Relaxed structures: TiNb2Sn

One point defect at a time was put into TiNb2Sn: Ti vacancy; Sn-on-Nb antisite; Sn vacancy. The perfect cell has 32 atoms. Its lattice was held, and the atoms relaxed.

A neutral Ti vacancy in TiNb2Sn (P42/mmc), 32-atom cell, relaxed in r2SCAN:
{"group": "I-4m2", "cell": {"a": 10.488, "c": 10.714}, "sites": [["Nb", "16j", 0.1214, 0.2494, 0.1267], ["Nb", "16j", 0.1259, 0.2539, 0.6281], ["Sn", "8i", 0, 0.2476, 0.8747], ["Sn", "8i", 0, 0.2507, 0.3786], ["Ti", "2a", 0, 0, 0], ["Ti", "2c", 0, 0.5, 0.25], ["Ti", "2d", 0, 0.5, 0.75], ["Ti", "4e", 0, 0, 0.2648], ["Ti", "4f", 0, 0.5, 0.0004]]}

A neutral Ti vacancy in TiNb2Sn (P42/mmc), 32-atom cell, relaxed in PBEsol:
{"group": "I-4m2", "cell": {"a": 10.411, "c": 10.586}, "sites": [["Nb", "16j", 0.1222, 0.2496, 0.1266], ["Nb", "16j", 0.1256, 0.2539, 0.6284], ["Sn", "8i", 0, 0.2475, 0.8753], ["Sn", "8i", 0, 0.2498, 0.3786], ["Ti", "2a", 0, 0, 0], ["Ti", "2c", 0, 0.5, 0.25], ["Ti", "2d", 0, 0.5, 0.75], ["Ti", "4e", 0, 0, 0.2643], ["Ti", "4f", 0, 0.5, 0.001]]}

A neutral Sn-on-Nb antisite in TiNb2Sn (P42/mmc), 32-atom cell, relaxed in r2SCAN:
{"group": "Imm2", "cell": {"a": 10.488, "b": 10.714, "c": 10.488}, "sites": [["Nb", "2a", 0, 0, 0.1292], ["Nb", "2a", 0, 0, 0.3697], ["Nb", "2a", 0, 0, 0.6277], ["Nb", "2a", 0, 0, 0.8724], ["Nb", "2b", 0, 0.5, 0.3866], ["Nb", "2b", 0, 0.5, 0.6263], ["Nb", "2b", 0, 0.5, 0.8631], ["Nb", "8e", 0.1267, 0.2484, 0.9985], ["Nb", "8e", 0.1301, 0.2517, 0.4994], ["Sn", "2b", 0, 0.5, 0.1259], ["Sn", "4c", 0.2431, 0, 0.493], ["Sn", "4c", 0.2476, 0, 0.0008], ["Sn", "4d", 0, 0.2438, 0.2547], ["Sn", "4d", 0, 0.2482, 0.749], ["Ti", "8e", 0.248, 0.1241, 0.7529], ["Ti", "8e", 0.2497, 0.1275, 0.2502]]}

A neutral Sn-on-Nb antisite in TiNb2Sn (P42/mmc), 32-atom cell, relaxed in PBEsol:
{"group": "Imm2", "cell": {"a": 10.411, "b": 10.586, "c": 10.411}, "sites": [["Nb", "2a", 0, 0, 0.1291], ["Nb", "2a", 0, 0, 0.3702], ["Nb", "2a", 0, 0, 0.6271], ["Nb", "2a", 0, 0, 0.8728], ["Nb", "2b", 0, 0.5, 0.3866], ["Nb", "2b", 0, 0.5, 0.6261], ["Nb", "2b", 0, 0.5, 0.8634], ["Nb", "8e", 0.1264, 0.2487, 0.9986], ["Nb", "8e", 0.1297, 0.2514, 0.4998], ["Sn", "2b", 0, 0.5, 0.1259], ["Sn", "4c", 0.2433, 0, 0.4929], ["Sn", "4c", 0.2477, 0, 0.0007], ["Sn", "4d", 0, 0.2442, 0.2549], ["Sn", "4d", 0, 0.2483, 0.7491], ["Ti", "8e", 0.248, 0.1238, 0.7524], ["Ti", "8e", 0.2498, 0.1276, 0.25]]}

A neutral Sn vacancy in TiNb2Sn (P42/mmc), 32-atom cell, relaxed in r2SCAN:
{"group": "Immm", "cell": {"a": 10.488, "b": 10.488, "c": 10.714}, "sites": [["Nb", "8l", 0, 0.1185, 0.2485], ["Nb", "8l", 0, 0.3759, 0.25], ["Nb", "8n", 0.1257, 0.2455, 0], ["Nb", "8n", 0.1313, 0.2506, 0.5], ["Sn", "2b", 0, 0.5, 0.5], ["Sn", "2c", 0, 0, 0.5], ["Sn", "2d", 0, 0.5, 0], ["Sn", "8k", 0.25, 0.25, 0.25], ["Ti", "8m", 0.2476, 0, 0.1255], ["Ti", "8m", 0.2498, 0, 0.3758]]}

A neutral Sn vacancy in TiNb2Sn (P42/mmc), 32-atom cell, relaxed in PBEsol:
{"group": "Immm", "cell": {"a": 10.411, "b": 10.411, "c": 10.586}, "sites": [["Nb", "8l", 0, 0.1194, 0.2476], ["Nb", "8l", 0, 0.3761, 0.25], ["Nb", "8n", 0.125, 0.245, 0], ["Nb", "8n", 0.1302, 0.2504, 0.5], ["Sn", "2b", 0, 0.5, 0.5], ["Sn", "2c", 0, 0, 0.5], ["Sn", "2d", 0, 0.5, 0], ["Sn", "8k", 0.25, 0.25, 0.25], ["Ti", "8m", 0.2453, 0, 0.125], ["Ti", "8m", 0.2499, 0, 0.3754]]}
